Crystal record: Ta3VW4 (P4/mmm)

The starting structure is a calculated one from the Alexandria database (agm005995933).

Structure relaxed by r2SCAN in our DFT code. Relaxed separately: the hybrid HSE06 (our DFT code) and PBEsol (our DFT code).

Computing times, on virtual CPUs of a shared AMD EPYC server
Method | k-points | One run
r2SCAN (our DFT code) | 11×11×3 | 42 s on 1 CPU
PBEsol (our DFT code) | 11×11×3 | 20 s on 1 CPU
LAK (VASP) | 11×11×3 | not given
HSE06 (our DFT code) | 9×9×3 | 40 s on 4 CPUs
One run is the wall time to compute the 8-atom cell from scratch, at fixed geometry with those k-points, plus any analysis of its bands, orbitals and charges, which differs between methods.

The resistivity is only the part that phonons cause in a perfect, ordered crystal, by the Boltzmann equation with harmonic phonons and no thermal expansion. In tests, half of 74 compounds measured 1.1 to 2 times r2SCAN's value, or 1.2 to 2.1 times PBEsol's, in part from their defects. A quarter measured more, carbides often several times as much, and a few about a third less than was computed. Spin-orbit coupling is left out, and can matter with Ta or W: in tests with Ta, W, Re, Ir and Pt, leaving it out put the resistivity 4 to 36% low. The mean over directions is the inverse of the mean conductivity, and is near a polycrystal's value. HSE06 tends to make a metal's bands too wide and its moments too large, so a GGA is often nearer to measurement. The density of states is a broadened average over interpolated bands, and can be 20% or more from the value at the Fermi level itself.

Tetragonal, P4/mmm (No. 123), with a = 3.193 Å, c = 12.729 Å
V 1b (0, 0, 1/2)
Ta 1a (0, 0, 0), 2g (0, 0, 0.2547)
W 2h (1/2, 1/2, 0.1279), 2h (1/2, 1/2, 0.3833)

At 0 K, r2SCAN finds no imaginary vibration in a supercell of 256 atoms, though HSE06 finds it unstable against strain.

Property | r2SCAN | HSE06 | PBEsol
Formation energy (eV/atom) | −0.071 | −0.072 | −0.075
Volume per atom (Å³) | 16.23 | 16.19 | 15.95
Resistivity from phonons at 300 K (mean over directions), in μΩ cm | 8.55 | n/a | 6.85
Bulk modulus (GPa) | n/a | n/a | 262
Density of states at E_F (states/eV per atom) | 0.74 | 0.67 | 0.73
Shear modulus (GPa) | n/a | n/a | 75

It has no band gap in r2SCAN, and the states at the Fermi level are mainly W d and Ta d. It has none in HSE06 either.